Relaxed structures from a DFT study of Ru on Ge's site in GeO2 (P3121)

They can include metastable forms and reference structures, such as a clean host or a free molecule. Learned potentials proposed many of the starting structures, and made any amorphous part.

A periodic cell (24 Ge and 48 O atoms), relaxed in r2SCAN:
72
Lattice="-4.9875 -8.6387 0 -9.9751 0 0 0 0 -11.3487" pbc="T T T"
O -9.229 -4.68 -10.862
O -4.242 -4.68 -10.862
O -6.735 -0.361 -10.862
O -1.748 -0.361 -10.862
O -13.776 -7.305 -9.944
O -8.789 -7.305 -9.944
O -11.282 -2.986 -9.945
O -6.295 -2.986 -9.944
Ge -10.24 -4.318 -9.457
Ge -5.253 -4.319 -9.457
Ge -7.746 0.001 -9.457
Ge -2.759 0.001 -9.457
O -11.28 -5.652 -8.97
O -6.292 -5.652 -8.97
O -8.786 -1.333 -8.97
O -3.798 -1.333 -8.97
O -11.722 -8.277 -8.054
O -6.735 -8.277 -8.054
O -9.229 -3.958 -8.054
O -4.241 -3.958 -8.054
Ge -11.089 -6.709 -7.566
Ge -6.102 -6.709 -7.566
Ge -8.595 -2.39 -7.566
Ge -3.608 -2.39 -7.566
O -9.415 -6.946 -7.077
O -4.427 -6.946 -7.077
O -6.921 -2.626 -7.077
O -1.933 -2.626 -7.077
O -11.909 -6.015 -6.162
O -6.922 -6.015 -6.162
O -9.415 -1.696 -6.162
O -4.428 -1.696 -6.162
Ge -8.596 -6.249 -5.674
Ge -3.609 -6.249 -5.674
Ge -6.102 -1.93 -5.674
Ge -1.115 -1.93 -5.674
O -9.229 -4.68 -5.187
O -4.242 -4.68 -5.187
O -6.735 -0.361 -5.187
O -1.748 -0.361 -5.187
O -13.776 -7.306 -4.27
O -8.789 -7.305 -4.27
O -11.282 -2.986 -4.27
O -6.295 -2.986 -4.27
Ge -10.24 -4.319 -3.783
Ge -5.253 -4.319 -3.783
Ge -7.746 0.001 -3.783
Ge -2.759 0.001 -3.783
O -11.28 -5.652 -3.296
O -6.293 -5.652 -3.296
O -8.786 -1.333 -3.296
O -3.799 -1.333 -3.296
O -11.722 -8.277 -2.379
O -6.735 -8.276 -2.38
O -9.229 -3.958 -2.379
O -4.241 -3.957 -2.38
Ge -11.089 -6.709 -1.891
Ge -6.102 -6.709 -1.891
Ge -8.595 -2.39 -1.891
Ge -3.608 -2.389 -1.891
O -9.415 -6.945 -1.403
O -4.427 -6.945 -1.403
O -6.921 -2.626 -1.403
O -1.934 -2.626 -1.403
O -11.909 -6.015 -0.488
O -6.922 -6.014 -0.488
O -9.415 -1.695 -0.488
O -4.428 -1.695 -0.488
Ge -8.596 -6.249 0
Ge -3.609 -6.249 0
Ge -6.103 -1.93 0
Ge -1.115 -1.93 0

A periodic cell (23 Ge, 48 O and 1 Ru atoms, charge -2, atomic moments summing to 1.9 μB), relaxed in r2SCAN:
72
Lattice="-4.9875 -8.6387 0 -9.9751 0 0 0 0 -11.3487" pbc="T T T"
Ge -13.574 -6.254 -11.328
Ge -6.231 -1.818 -11.163
O -4.262 -4.668 -10.906
O -9.238 -4.571 -10.899
O -1.848 -0.266 -10.942
O -6.535 -0.211 -10.494
O -8.792 -7.204 -9.956
O -11.261 -2.845 -9.953
O -13.738 -7.277 -9.923
O -6.293 -3.007 -9.847
Ge -7.795 -8.58 -9.495
Ge -5.214 -4.331 -9.462
Ge -10.203 -4.173 -9.438
O -8.675 -1.572 -9.22
O -6.224 -5.689 -8.974
O -11.328 -5.424 -9.008
O -3.803 -1.307 -9.005
Ru -12.614 -8.501 -8.921
O -6.723 -8.299 -8.12
O -9.167 -3.956 -8.051
O -4.168 -3.961 -8.093
Ge -11.22 -6.787 -7.831
Ge -8.357 -2.391 -7.657
Ge -6.08 -6.753 -7.572
Ge -3.587 -2.372 -7.598
O -7.05 -0.881 -7.427
O -9.504 -6.954 -7.225
O -4.413 -7.037 -7.062
O -1.922 -2.623 -7.111
O -7.003 -3.181 -6.74
O -11.877 -6.052 -6.265
O -9.356 -1.683 -6.29
O -6.967 -6.15 -6.185
O -4.456 -1.697 -6.233
Ge -8.692 -6.31 -5.814
Ge -10.989 -1.943 -5.755
Ge -6.175 -1.894 -5.812
Ge -13.508 -6.277 -5.697
O -9.208 -4.734 -5.214
O -4.226 -4.723 -5.224
O -1.714 -0.408 -5.214
O -6.53 -0.334 -5.008
O -8.812 -7.35 -4.374
O -13.716 -7.317 -4.275
O -11.215 -2.988 -4.333
O -6.156 -2.832 -4.235
Ge -7.737 -8.635 -3.842
Ge -10.21 -4.34 -3.833
Ge -5.238 -4.251 -3.847
Ge -7.686 -0.006 -3.752
O -11.268 -5.661 -3.33
O -6.279 -5.586 -3.329
O -8.737 -1.359 -3.349
O -3.799 -1.278 -3.26
O -6.732 -8.2 -2.45
O -9.238 -3.944 -2.401
O -4.249 -3.927 -2.407
O -11.803 -8.238 -2.256
Ge -11.106 -6.667 -1.884
Ge -6.1 -6.641 -1.928
Ge -8.637 -2.363 -1.9
Ge -3.728 -2.341 -1.85
O -9.424 -6.875 -1.412
O -4.448 -6.919 -1.391
O -2.051 -2.584 -1.364
O -7.019 -2.544 -1.243
O -9.536 -1.536 -0.64
O -11.927 -5.924 -0.521
O -6.944 -5.945 -0.534
O -4.573 -1.651 -0.465
Ge -8.615 -6.146 -0.015
Ge -1.172 -1.834 -0.03

A periodic cell (23 Ge, 48 O and 1 Ru atoms, charge -2, atomic moments summing to 3.7 μB), relaxed in r2SCAN:
72
Lattice="-4.9875 -8.6387 0 -9.9751 0 0 0 0 -11.3487" pbc="T T T"
Ge -13.57 -6.279 -11.297
Ge -6.088 -1.838 -11.296
O -4.253 -4.687 -10.892
O -9.274 -4.641 -10.895
O -1.74 -0.308 -10.931
O -6.621 -0.298 -10.718
O -8.77 -7.274 -9.987
O -6.303 -3.01 -9.967
O -11.271 -2.921 -9.969
O -13.765 -7.275 -9.88
Ge -7.738 -8.62 -9.517
Ge -5.246 -4.32 -9.483
Ge -10.225 -4.246 -9.43
Ru -12.653 -8.584 -8.953
O -6.288 -5.644 -8.964
O -11.354 -5.478 -8.961
O -9.001 -1.382 -8.979
O -3.77 -1.325 -9.022
O -6.735 -8.276 -8.111
O -9.118 -3.963 -8.107
O -4.224 -3.937 -8.095
Ge -11.321 -6.797 -7.724
O -6.867 -1.145 -7.677
Ge -6.139 -6.712 -7.564
Ge -8.394 -2.4 -7.589
Ge -3.597 -2.368 -7.597
O -9.59 -6.968 -7.186
O -1.93 -2.618 -7.097
O -4.486 -6.939 -7.015
O -7.111 -3.232 -6.587
O -7.043 -6.147 -6.173
O -11.948 -5.988 -6.207
O -9.358 -1.697 -6.208
O -4.463 -1.7 -6.225
Ge -8.76 -6.3 -5.797
Ge -6.187 -1.91 -5.827
Ge -3.615 -6.206 -5.652
Ge -11.014 -1.923 -5.734
O -9.298 -4.724 -5.227
O -4.279 -4.64 -5.205
O -1.72 -0.366 -5.237
O -6.717 -0.313 -5.204
O -8.855 -7.343 -4.356
O -11.247 -2.952 -4.302
O -13.762 -7.266 -4.239
O -6.113 -2.711 -4.175
Ge -7.723 -8.591 -3.853
Ge -12.708 -8.621 -3.813
Ge -10.23 -4.298 -3.805
Ge -5.231 -4.157 -3.792
O -11.289 -5.603 -3.275
O -6.271 -5.496 -3.282
O -8.764 -1.31 -3.311
O -3.723 -1.278 -3.269
O -6.705 -8.149 -2.477
O -11.734 -8.25 -2.377
O -9.171 -3.931 -2.43
O -4.147 -3.919 -2.408
Ge -11.103 -6.685 -1.889
Ge -6.077 -6.602 -1.923
Ge -8.538 -2.365 -1.913
Ge -3.559 -2.348 -1.879
O -9.416 -6.902 -1.43
O -4.438 -6.927 -1.372
O -6.883 -2.578 -1.369
O -1.874 -2.57 -1.415
O -11.917 -5.989 -0.494
O -6.938 -5.952 -0.519
O -9.369 -1.654 -0.529
O -4.392 -1.7 -0.47
Ge -8.61 -6.191 -0.024
Ge -11.027 -1.877 -0.007

A periodic cell (23 Ge, 48 O and 1 Ru atoms), relaxed in r2SCAN:
72
Lattice="-4.9875 -8.6387 0 -9.9751 0 0 0 0 -11.3487" pbc="T T T"
Ge -13.522 -6.375 -11.256
Ge -11.044 -1.931 -11.335
O -6.794 -0.418 -11.083
O -9.235 -4.713 -10.871
O -1.704 -0.363 -10.857
O -4.224 -4.785 -10.837
O -8.785 -7.337 -9.979
O -11.283 -3.004 -9.951
O -6.233 -2.949 -9.996
O -13.721 -7.44 -9.877
Ge -7.717 -8.638 -9.462
Ge -10.271 -4.366 -9.488
Ge -5.245 -4.332 -9.478
Ru -7.558 -0.284 -9.386
O -11.334 -5.672 -8.976
O -6.31 -5.635 -8.958
O -3.768 -1.342 -8.997
O -9.069 -1.192 -8.753
O -9.272 -4.018 -8.066
O -4.269 -3.946 -8.056
O -11.475 -8.343 -8.013
O -6.767 -8.252 -8.027
Ge -6.091 -6.697 -7.561
Ge -3.629 -2.38 -7.577
Ge -11.077 -6.67 -7.54
Ge -8.731 -2.441 -7.512
O -9.39 -6.865 -7.083
O -4.422 -6.938 -7.061
O -7.004 -2.579 -7.148
O -1.969 -2.617 -7.042
O -4.489 -1.679 -6.202
O -11.913 -6.014 -6.135
O -6.898 -5.988 -6.15
O -9.459 -1.813 -6.038
Ge -8.577 -6.198 -5.67
Ge -3.62 -6.239 -5.655
Ge -6.165 -1.928 -5.729
Ge -1.183 -1.943 -5.61
O -4.241 -4.659 -5.199
O -9.246 -4.645 -5.18
O -6.816 -0.371 -5.226
O -1.746 -0.338 -5.172
O -8.782 -7.257 -4.27
O -6.325 -2.99 -4.324
O -13.789 -7.291 -4.247
O -11.361 -3.015 -4.221
Ge -7.727 -8.569 -3.768
Ge -10.263 -4.319 -3.769
Ge -5.249 -4.283 -3.797
Ge -7.767 0 -3.782
O -11.284 -5.664 -3.288
O -6.25 -5.627 -3.266
O -3.758 -1.293 -3.315
O -8.81 -1.315 -3.248
O -11.674 -8.298 -2.429
O -6.711 -8.233 -2.369
O -9.232 -3.967 -2.381
O -4.199 -3.922 -2.424
Ge -3.509 -2.379 -1.95
Ge -11.08 -6.729 -1.893
Ge -6.037 -6.683 -1.862
Ge -8.577 -2.414 -1.886
O -6.882 -2.71 -1.486
O -9.394 -6.967 -1.43
O -4.382 -6.976 -1.364
O -1.845 -2.603 -1.429
O -11.875 -6.048 -0.474
O -6.905 -6.001 -0.479
O -4.342 -1.726 -0.531
O -9.344 -1.77 -0.425
Ge -6.026 -1.984 -0.126
Ge -8.581 -6.271 -0.025

A periodic cell (23 Ge, 48 O and 1 Ru atoms, atomic moments summing to 1.9 μB), relaxed in r2SCAN:
72
Lattice="-4.9875 -8.6387 0 -9.9751 0 0 0 0 -11.3487" pbc="T T T"
Ge -13.525 -6.342 -11.268
Ge -10.903 -1.947 -11.24
O -6.443 -0.277 -11.093
O -4.26 -4.796 -10.787
O -9.196 -4.707 -10.787
O -1.564 -0.371 -10.791
O -8.773 -7.384 -10.038
O -6.198 -2.848 -10.031
O -13.547 -7.433 -9.88
O -11.263 -3.073 -9.935
Ru -7.77 -0.537 -9.731
Ge -5.302 -4.287 -9.459
Ge -2.718 -0.025 -9.49
Ge -10.277 -4.445 -9.408
O -11.367 -5.774 -9.062
O -6.406 -5.565 -8.96
O -3.731 -1.389 -9.041
O -9.085 -1.48 -8.753
O -11.698 -8.589 -8.238
O -6.824 -8.228 -8.034
O -4.317 -3.927 -8.038
O -9.345 -4.134 -7.933
Ge -11.271 -6.938 -7.723
Ge -3.646 -2.369 -7.575
Ge -6.259 -6.636 -7.548
Ge -8.763 -2.557 -7.388
O -9.591 -7.031 -7.131
O -4.6 -6.899 -7.047
O -7.048 -2.751 -7.015
O -2.003 -2.612 -6.991
O -12.012 -6.187 -6.292
O -7.145 -5.97 -6.185
O -4.529 -1.627 -6.239
O -9.489 -1.819 -5.965
Ge -8.836 -6.231 -5.752
Ge -3.685 -6.247 -5.698
Ge -6.173 -1.948 -5.704
Ge -1.226 -1.9 -5.572
O -6.879 -0.396 -5.258
O -9.371 -4.641 -5.195
O -4.21 -4.637 -5.213
O -1.775 -0.275 -5.191
O -13.81 -7.266 -4.254
O -8.918 -7.263 -4.305
O -6.215 -2.924 -4.232
O -11.371 -2.929 -4.139
Ge -12.756 -8.597 -3.796
Ge -7.778 -8.496 -3.801
Ge -5.133 -4.231 -3.757
Ge -10.241 -4.224 -3.712
O -11.274 -5.567 -3.258
O -3.69 -1.291 -3.303
O -6.168 -5.551 -3.234
O -8.795 -1.239 -3.148
O -11.641 -8.237 -2.477
O -6.77 -8.152 -2.398
O -9.145 -3.88 -2.359
O -4.014 -3.914 -2.422
Ge -3.294 -2.372 -1.97
Ge -11.073 -6.675 -1.901
Ge -6.036 -6.647 -1.862
Ge -8.456 -2.347 -1.823
O -6.75 -2.624 -1.474
O -9.383 -6.878 -1.45
O -1.622 -2.532 -1.419
O -4.404 -7.019 -1.325
O -11.907 -5.975 -0.515
O -6.891 -5.966 -0.47
O -4.121 -1.77 -0.517
O -9.155 -1.711 -0.271
Ge -5.822 -1.889 -0.153
Ge -8.567 -6.245 -0.02

A periodic cell (23 Ge, 48 O and 1 Ru atoms, charge +2, atomic moments summing to 1.8 μB), relaxed in r2SCAN:
72
Lattice="-4.9875 -8.6387 0 -9.9751 0 0 0 0 -11.3487" pbc="T T T"
Ge -8.699 -6.224 -11.303
Ge -6.149 -1.98 -11.321
Ge -1.145 -1.895 -11.312
O -9.304 -4.633 -10.868
O -4.262 -4.402 -10.881
O -1.797 -0.319 -10.885
O -6.739 -0.336 -10.828
O -13.885 -7.283 -9.983
O -8.823 -7.26 -9.877
O -11.259 -2.885 -9.855
O -6.329 -2.916 -9.845
Ru -12.84 -8.486 -9.472
Ge -7.753 -8.591 -9.443
Ge -10.245 -4.253 -9.428
Ge -5.253 -4.256 -9.412
O -6.226 -5.65 -8.991
O -11.258 -5.618 -8.947
O -8.69 -1.345 -8.878
O -3.785 -1.298 -8.942
O -6.67 -8.262 -8.085
O -9.152 -3.968 -8.061
O -11.728 -8.202 -8.044
O -4.194 -3.94 -8.047
Ge -6.055 -6.698 -7.57
Ge -3.537 -2.376 -7.565
Ge -10.992 -6.618 -7.528
Ge -8.498 -2.471 -7.438
O -9.341 -6.957 -7.071
O -4.36 -6.925 -7.122
O -1.863 -2.651 -7.094
O -6.827 -2.685 -6.98
O -11.854 -6.033 -6.121
O -6.85 -6.029 -6.141
O -9.364 -1.691 -6.131
O -4.331 -1.713 -6.125
Ge -13.53 -6.317 -5.667
Ge -11.049 -1.966 -5.672
Ge -8.522 -6.282 -5.644
Ge -5.98 -1.972 -5.586
O -9.146 -4.702 -5.179
O -1.71 -0.396 -5.192
O -4.158 -4.755 -5.089
O -6.669 -0.421 -5.131
O -13.772 -7.396 -4.296
O -8.771 -7.366 -4.27
O -11.247 -3.019 -4.272
O -6.151 -3.003 -4.152
Ge -5.258 -4.452 -3.767
Ge -10.211 -4.362 -3.808
Ge -7.746 -0.082 -3.77
Ge -2.775 -0.097 -3.829
O -11.253 -5.726 -3.407
O -3.794 -1.473 -3.352
O -6.389 -5.691 -3.291
O -8.771 -1.433 -3.304
O -6.833 -8.379 -2.356
O -11.812 -8.29 -2.321
O -9.288 -4.019 -2.338
O -4.198 -4.092 -2.233
Ge -11.133 -6.711 -1.95
Ge -6.296 -6.781 -1.888
Ge -8.652 -2.449 -1.867
Ge -3.629 -2.352 -1.849
O -4.584 -6.834 -1.42
O -9.535 -6.997 -1.303
O -6.982 -2.691 -1.337
O -2.008 -2.696 -1.295
Ge -3.765 -5.403 -0.85
O -12.055 -5.812 -0.707
O -7.044 -5.999 -0.508
O -9.453 -1.675 -0.488
O -4.524 -1.613 -0.533

A periodic cell (23 Ge, 48 O and 1 Ru atoms, charge +4), relaxed in r2SCAN:
72
Lattice="-4.9875 -8.6387 0 -9.9751 0 0 0 0 -11.3487" pbc="T T T"
Ge -8.619 -6.231 -11.298
Ge -1.117 -1.821 -11.338
O -9.165 -4.6 -10.854
O -4.233 -4.417 -10.932
O -1.782 -0.269 -10.868
O -6.722 -0.406 -10.732
O -13.617 -7.203 -10.006
O -8.805 -7.237 -9.854
O -6.342 -2.984 -9.877
O -11.151 -2.798 -9.849
Ge -10.298 -4.282 -9.566
Ge -5.266 -4.357 -9.486
Ge -7.778 -8.613 -9.434
Ru -12.726 -8.482 -9.423
O -11.306 -5.709 -9.191
O -6.202 -5.781 -9.085
O -3.847 -1.325 -9.029
O -8.774 -1.049 -8.934
O -11.749 -8.029 -8.087
O -4.267 -4.005 -8.092
O -6.723 -8.316 -8.037
O -9.572 -4.408 -7.872
Ge -6.042 -6.754 -7.607
Ge -10.838 -6.2 -7.566
Ge -3.688 -2.405 -7.636
O -4.346 -6.948 -7.146
O -2.037 -2.665 -7.102
O -9.446 -7.072 -6.965
O -7.045 -3.022 -6.834
Ge -8.731 -3.409 -6.642
O -4.552 -1.707 -6.268
O -6.895 -5.992 -6.241
O -11.876 -5.776 -6.242
O -9.523 -1.925 -6.193
Ge -13.517 -6.215 -5.741
Ge -1.259 -1.949 -5.711
Ge -8.482 -6.411 -5.633
Ge -6.126 -2.055 -5.606
O -9.086 -4.667 -5.263
O -6.824 -0.481 -5.264
O -4.223 -4.682 -5.181
O -1.784 -0.351 -5.212
O -13.668 -7.247 -4.322
O -11.34 -3.031 -4.302
O -8.714 -7.299 -4.156
O -6.181 -2.993 -4.098
Ge -5.248 -4.44 -3.785
Ge -10.231 -4.278 -3.798
Ge -2.74 -0.078 -3.754
Ge -7.74 -0.014 -3.827
O -11.082 -5.772 -3.517
O -3.766 -1.461 -3.36
O -6.315 -5.736 -3.309
O -8.796 -1.339 -3.333
O -11.741 -8.276 -2.399
O -9.234 -3.938 -2.403
O -6.75 -8.399 -2.318
O -4.151 -4.09 -2.275
Ge -11.037 -6.712 -2.015
Ge -6.219 -6.784 -1.875
Ge -8.635 -2.35 -1.902
Ge -3.592 -2.358 -1.871
O -4.509 -6.861 -1.392
O -6.965 -2.632 -1.392
O -9.473 -6.998 -1.292
O -1.971 -2.682 -1.291
Ge -3.693 -5.396 -0.914
O -11.967 -5.756 -0.811
O -6.976 -5.975 -0.515
O -9.415 -1.62 -0.49
O -4.49 -1.613 -0.547
Ge -6.076 -2.097 -0.007

A periodic cell (23 Ge, 48 O and 1 Ru atoms, charge -4), relaxed in r2SCAN:
72
Lattice="-4.9875 -8.6387 0 -9.9751 0 0 0 0 -11.3487" pbc="T T T"
Ge -13.563 -6.337 -11.252
Ge -6.226 -1.75 -11.189
O -1.865 -0.25 -10.961
O -4.27 -4.701 -10.935
O -9.212 -4.536 -10.888
O -6.558 -0.151 -10.61
O -8.781 -7.177 -9.965
O -11.249 -2.818 -9.953
O -13.832 -7.365 -9.907
O -6.263 -2.981 -9.899
Ge -7.801 -8.564 -9.501
Ge -5.221 -4.331 -9.509
Ge -10.17 -4.129 -9.408
O -8.694 -1.642 -9.158
O -6.264 -5.657 -8.98
O -11.326 -5.363 -9.022
O -3.796 -1.308 -9.029
Ru -12.521 -8.556 -8.845
O -6.746 -8.278 -8.118
O -4.175 -3.965 -8.131
O -9.151 -4.016 -7.996
Ge -11.262 -6.828 -7.937
Ge -6.093 -6.724 -7.583
Ge -8.323 -2.431 -7.608
Ge -3.618 -2.377 -7.618
O -9.524 -6.943 -7.247
O -7.174 -0.936 -7.205
O -1.951 -2.625 -7.122
O -4.452 -7.012 -7.031
O -6.95 -3.292 -6.75
O -11.859 -6.029 -6.311
O -6.986 -6.163 -6.179
O -9.374 -1.829 -6.197
O -4.474 -1.709 -6.249
Ge -6.228 -1.874 -5.866
Ge -8.722 -6.301 -5.844
Ge -13.475 -6.266 -5.725
Ge -11.028 -1.989 -5.741
O -9.222 -4.738 -5.187
O -4.196 -4.713 -5.226
O -1.72 -0.43 -5.214
O -6.389 -0.343 -4.88
O -8.811 -7.335 -4.384
O -13.681 -7.315 -4.3
O -11.292 -3.026 -4.312
O -6.176 -2.835 -4.267
Ge -7.742 -8.621 -3.853
Ge -5.24 -4.24 -3.878
Ge -10.24 -4.351 -3.819
Ge -12.628 -8.624 -3.744
O -8.722 -1.331 -3.353
O -11.272 -5.688 -3.309
O -6.274 -5.579 -3.348
O -3.78 -1.284 -3.272
O -6.732 -8.183 -2.463
O -9.257 -3.92 -2.401
O -4.233 -3.925 -2.442
O -11.825 -8.227 -2.205
Ge -6.066 -6.629 -1.938
Ge -3.699 -2.351 -1.864
Ge -8.614 -2.345 -1.909
Ge -11.129 -6.658 -1.825
O -4.415 -6.886 -1.425
O -9.422 -6.849 -1.41
O -2.017 -2.567 -1.368
O -7 -2.557 -1.261
O -9.517 -1.506 -0.656
O -6.937 -5.924 -0.559
O -11.94 -5.857 -0.503
O -4.551 -1.657 -0.498
Ge -8.604 -6.113 -0.019
Ge -1.143 -1.808 -0.024

A periodic cell (23 Ge, 48 O and 1 Ru atoms, charge -4, atomic moments summing to 1.9 μB), relaxed in r2SCAN:
72
Lattice="-4.9875 -8.6387 0 -9.9751 0 0 0 0 -11.3487" pbc="T T T"
Ge -13.605 -6.328 -11.234
Ge -6.16 -1.757 -11.221
O -1.851 -0.282 -10.966
O -4.266 -4.684 -10.924
O -9.247 -4.559 -10.886
O -6.53 -0.182 -10.666
O -11.274 -2.855 -9.971
O -13.932 -7.334 -9.89
O -8.761 -7.192 -9.949
O -6.283 -2.993 -9.93
Ge -7.78 -8.585 -9.507
Ge -5.223 -4.31 -9.499
Ge -10.169 -4.129 -9.386
O -8.802 -1.674 -9.148
O -6.289 -5.612 -8.956
O -11.342 -5.351 -8.991
O -3.786 -1.306 -9.005
Ru -12.627 -8.497 -8.793
O -6.74 -8.265 -8.124
O -4.182 -3.943 -8.118
O -9.119 -4.07 -7.993
Ge -11.341 -6.788 -7.88
Ge -8.287 -2.47 -7.656
Ge -6.123 -6.702 -7.577
Ge -3.591 -2.37 -7.591
O -6.91 -1.147 -7.489
O -9.598 -6.958 -7.225
O -1.912 -2.605 -7.124
O -4.488 -6.978 -7.009
O -7.046 -3.342 -6.595
O -11.908 -5.951 -6.263
O -9.314 -1.736 -6.264
O -7.034 -6.191 -6.168
O -4.441 -1.749 -6.199
Ge -6.216 -1.898 -5.895
Ge -8.768 -6.32 -5.837
Ge -10.953 -1.959 -5.768
Ge -13.526 -6.224 -5.7
O -9.239 -4.764 -5.154
O -4.276 -4.684 -5.228
O -1.677 -0.418 -5.224
O -6.544 -0.308 -5.069
O -8.83 -7.381 -4.391
O -13.712 -7.279 -4.275
O -11.234 -2.992 -4.337
O -6.14 -2.736 -4.207
Ge -7.712 -8.63 -3.87
Ge -5.264 -4.183 -3.853
Ge -12.657 -8.618 -3.8
Ge -10.236 -4.333 -3.789
O -8.725 -1.325 -3.36
O -6.306 -5.516 -3.307
O -3.724 -1.292 -3.255
O -11.288 -5.641 -3.25
O -6.703 -8.158 -2.489
O -4.176 -3.946 -2.461
O -9.228 -3.902 -2.392
O -11.784 -8.246 -2.296
Ge -6.079 -6.603 -1.936
Ge -3.622 -2.387 -1.869
Ge -8.578 -2.327 -1.909
Ge -11.141 -6.684 -1.819
O -9.437 -6.857 -1.393
O -4.429 -6.862 -1.411
O -1.936 -2.601 -1.392
O -6.966 -2.562 -1.28
O -9.491 -1.485 -0.664
O -11.964 -5.952 -0.466
O -6.949 -5.951 -0.535
O -4.463 -1.738 -0.482
Ge -8.62 -6.127 -0.001
Ge -1.104 -1.833 -0.022

A periodic cell (23 Ge, 48 O and 1 Ru atoms, charge -3, atomic moments summing to 1 μB), relaxed in r2SCAN:
72
Lattice="-4.9875 -8.6387 0 -9.9751 0 0 0 0 -11.3487" pbc="T T T"
Ge -13.587 -6.305 -11.259
Ge -6.226 -1.797 -11.159
O -1.871 -0.248 -10.959
O -4.269 -4.682 -10.909
O -9.233 -4.546 -10.898
O -6.489 -0.195 -10.495
O -13.851 -7.394 -9.957
O -8.783 -7.181 -9.956
O -11.257 -2.814 -9.956
O -6.29 -3.009 -9.86
Ge -7.8 -8.568 -9.498
Ge -5.215 -4.333 -9.471
Ge -10.185 -4.127 -9.423
O -8.704 -1.61 -9.196
O -6.239 -5.675 -8.963
O -11.339 -5.359 -9.02
O -3.8 -1.301 -9.006
Ru -12.553 -8.531 -8.884
O -6.735 -8.294 -8.12
O -4.164 -3.959 -8.106
O -9.152 -3.995 -8.023
Ge -11.259 -6.793 -7.913
Ge -6.084 -6.75 -7.573
Ge -8.318 -2.422 -7.648
Ge -3.593 -2.371 -7.6
O -7.053 -0.98 -7.371
O -9.529 -6.937 -7.25
O -1.925 -2.621 -7.117
O -4.429 -7.034 -7.043
O -7.003 -3.281 -6.699
O -11.874 -6.028 -6.3
O -9.351 -1.736 -6.264
O -6.979 -6.179 -6.178
O -4.46 -1.723 -6.227
Ge -6.21 -1.894 -5.867
Ge -8.715 -6.311 -5.843
Ge -10.987 -1.964 -5.754
Ge -13.489 -6.268 -5.71
O -9.214 -4.745 -5.195
O -4.223 -4.721 -5.229
O -1.71 -0.425 -5.211
O -6.492 -0.337 -4.985
O -8.816 -7.35 -4.392
O -13.693 -7.31 -4.284
O -11.238 -3.006 -4.329
O -6.149 -2.808 -4.248
Ge -7.735 -8.624 -3.852
Ge -5.236 -4.231 -3.863
Ge -12.651 -8.638 -3.757
Ge -10.222 -4.348 -3.823
O -8.726 -1.348 -3.354
O -11.275 -5.667 -3.306
O -6.277 -5.563 -3.333
O -3.789 -1.263 -3.25
O -6.725 -8.174 -2.466
O -9.244 -3.93 -2.399
O -4.223 -3.92 -2.434
O -11.81 -8.237 -2.24
Ge -6.083 -6.619 -1.932
Ge -8.624 -2.351 -1.903
Ge -3.706 -2.342 -1.853
Ge -11.133 -6.663 -1.846
O -9.438 -6.86 -1.402
O -4.434 -6.87 -1.407
O -2.025 -2.562 -1.365
O -7.013 -2.549 -1.241
O -9.524 -1.504 -0.658
O -6.953 -5.926 -0.55
O -11.949 -5.918 -0.491
O -4.563 -1.673 -0.472
Ge -8.619 -6.122 -0.014
Ge -1.15 -1.803 -0.026

A periodic cell (23 Ge, 48 O and 1 Ru atoms, charge -1, atomic moments summing to 1 μB), relaxed in r2SCAN:
72
Lattice="-4.9875 -8.6387 0 -9.9751 0 0 0 0 -11.3487" pbc="T T T"
Ge -13.545 -6.388 -11.179
Ge -10.877 -1.948 -11.212
O -6.429 -0.179 -11.225
O -4.281 -4.798 -10.789
O -9.231 -4.732 -10.792
O -1.568 -0.373 -10.805
O -8.748 -7.379 -10.029
O -6.204 -2.773 -10.049
O -13.712 -7.507 -9.868
O -11.28 -3.093 -9.939
Ru -7.713 -0.587 -9.739
Ge -5.317 -4.225 -9.49
Ge -2.684 -0.012 -9.481
Ge -10.294 -4.461 -9.399
O -11.401 -5.77 -9.028
O -6.439 -5.485 -8.96
O -3.688 -1.377 -9.025
O -9.22 -1.371 -8.721
O -11.61 -8.613 -8.253
O -6.823 -8.175 -8.024
O -4.341 -3.893 -8.05
O -9.345 -4.13 -7.945
Ge -11.258 -6.977 -7.723
Ge -6.246 -6.578 -7.576
Ge -3.647 -2.354 -7.562
Ge -8.795 -2.502 -7.47
O -9.566 -7.012 -7.141
O -4.588 -6.835 -7.077
O -7.075 -2.749 -7.065
O -2.018 -2.638 -6.956
O -11.987 -6.23 -6.268
O -7.121 -5.955 -6.179
O -4.548 -1.618 -6.237
O -9.466 -1.905 -5.937
Ge -8.812 -6.24 -5.756
Ge -6.21 -1.952 -5.753
Ge -3.67 -6.246 -5.707
Ge -1.197 -1.949 -5.55
O -6.928 -0.415 -5.283
O -9.392 -4.684 -5.162
O -4.172 -4.63 -5.207
O -1.738 -0.317 -5.174
O -13.848 -7.284 -4.28
O -8.882 -7.291 -4.322
O -6.215 -2.929 -4.274
O -11.366 -2.97 -4.114
Ge -12.787 -8.61 -3.814
Ge -7.742 -8.513 -3.796
Ge -5.119 -4.213 -3.77
Ge -10.245 -4.273 -3.672
O -3.662 -1.293 -3.278
O -11.284 -5.593 -3.186
O -6.157 -5.528 -3.24
O -8.816 -1.247 -3.137
O -11.636 -8.256 -2.534
O -6.738 -8.13 -2.403
O -9.118 -3.898 -2.351
O -3.997 -3.91 -2.438
Ge -6.01 -6.62 -1.862
Ge -3.269 -2.383 -1.946
Ge -11.117 -6.73 -1.832
Ge -8.437 -2.358 -1.817
O -6.725 -2.616 -1.491
O -9.404 -6.909 -1.441
O -1.592 -2.525 -1.406
O -4.382 -6.968 -1.33
O -11.935 -5.981 -0.47
O -6.91 -5.955 -0.491
O -4.102 -1.81 -0.498
O -9.136 -1.743 -0.262
Ge -5.83 -1.789 -0.179
Ge -8.578 -6.258 -0.026
